Relaxed structures: CdHgSe2

A uniaxial stress strained CdHgSe2 along [1-100]. Positive strain is tensile. The atoms and the rest of the lattice relaxed, so that the only stress is the imposed one.

CdHgSe2 (P3m1), -1.5% uniaxial strain along [1-100], relaxed in PBE (VASP):
{"group": "Cm", "cell": {"a": 7.528, "b": 4.447, "c": 7.223, "beta": 90.05}, "sites": [["Cd", "2a", 0.3341, 0.5, 0.5011], ["Hg", "2a", 0.1659, 0, 0.9986], ["Se", "2a", 0.1707, 0, 0.6228], ["Se", "2a", 0.3293, 0.5, 0.1274]]}

CdHgSe2 (P3m1), -0.75% uniaxial strain along [1-100], relaxed in PBE (VASP):
{"group": "Cm", "cell": {"a": 7.586, "b": 4.43, "c": 7.213, "beta": 90.03}, "sites": [["Cd", "2a", 0.3336, 0.5, 0.5015], ["Hg", "2a", 0.1664, 0, 0.999], ["Se", "2a", 0.1686, 0, 0.6224], ["Se", "2a", 0.3314, 0.5, 0.1271]]}

CdHgSe2 (P3m1), +0.75% uniaxial strain along [1-100], relaxed in PBE (VASP):
{"group": "Cm", "cell": {"a": 7.7, "b": 4.396, "c": 7.191, "beta": 90.02}, "sites": [["Cd", "2a", 0.1669, 0, 0.5021], ["Hg", "2a", 0.3331, 0.5, 0.9998], ["Se", "2a", 0.1648, 0, 0.1264], ["Se", "2a", 0.3351, 0.5, 0.6217]]}

CdHgSe2 (P3m1), +1.5% uniaxial strain along [1-100], relaxed in PBE (VASP):
{"group": "Cm", "cell": {"a": 7.757, "b": 4.38, "c": 7.179, "beta": 90.04}, "sites": [["Cd", "2a", 0.1673, 0, 0.5025], ["Hg", "2a", 0.3328, 0.5, 0.0002], ["Se", "2a", 0.1631, 0, 0.126], ["Se", "2a", 0.3369, 0.5, 0.6213]]}

CdHgSe2 (P3m1), +1.5% uniaxial strain along [1-100], other dimensions held, relaxed in PBE (VASP):
{"group": "Cm", "cell": {"a": 7.757, "b": 4.413, "c": 7.202, "beta": 90.0}, "sites": [["Cd", "2a", 0.167, 0, 0.4975], ["Hg", "2a", 0.333, 0.5, 0.9997], ["Se", "2a", 0.1643, 0, 0.8741], ["Se", "2a", 0.3356, 0.5, 0.3787]]}
